Crystal record: PrCu2Sn (Fm-3m)

PrCu2Sn was derived from PrCu2In (Fm-3m) by replacing In by Sn.

PBEsol: plane-wave DFT (VASP), gave the structure
PBEsol+SOC: plane-wave DFT (VASP), at the PBEsol geometry
PET-OMat-S: machine-learned potential, relaxed for itself

Computing times, on virtual CPUs of a shared AMD EPYC server
Method | k-points | One run
PBEsol (VASP) | 9×9×9 | 3.6 min on 1 CPU
PBEsol+SOC (VASP) | 9×9×9 | 7.3 min on 6 CPUs
PET-OMat-S | n/a | under 1 s on 1 CPU
One run is the wall time to compute the 4-atom cell from scratch, at fixed geometry with those k-points, plus any analysis of its bands, orbitals and charges, which differs between methods.

PBEsol: This metal's shear constants change too much with the k-mesh or smearing to give. PBEsol: Without U the 4f levels lie too near the Fermi level. PBEsol+SOC: Without U the 4f levels lie too near the Fermi level; the spins' axis needn't be the easy one; such a functional's orbital moments tend to be too small, by 30 to 50% in metallic Fe and Co and several times over in CoO; the orbital moments and any gap depend on which of an open shell's states the run finds, which needn't be the lowest. Bulk PrCu2Sn was computed with parallel spins. At its relaxed geometry under PBEsol, one antiparallel start ends about 65 meV per magnetic atom lower, so the moment, gap and stability given are not the ground state's.

The crystal is cubic (Fm-3m). Its primitive cell in POSCAR format:
PrCu2Sn
1.0
0 3.3185 3.3185
3.3185 0 3.3185
3.3185 3.3185 0
Cu Sn Pr
2 1 1
Direct
0.25 0.25 0.25
0.75 0.75 0.75
0.5 0.5 0.5
0 0 0

Property | Method and value
Formation energy (eV/atom) | PBEsol gives −0.343, PET-OMat-S gives −0.346
Spin moment per atom (μB) | PBEsol gives 0.55, PBEsol+SOC gives 0.53
Volume per atom (Å³) | PBEsol gives 18.27, PET-OMat-S gives 19.75
Bulk modulus (GPa) | PBEsol gives 92, PET-OMat-S gives 77

It has no band gap in PBEsol, and the states at the Fermi level are mainly Pr f. The hybrid HSE06 in the program VASP has no result, as it failed a test of convergence.

At 0 K, PET-OMat-S finds no imaginary vibration in a supercell of 32 atoms.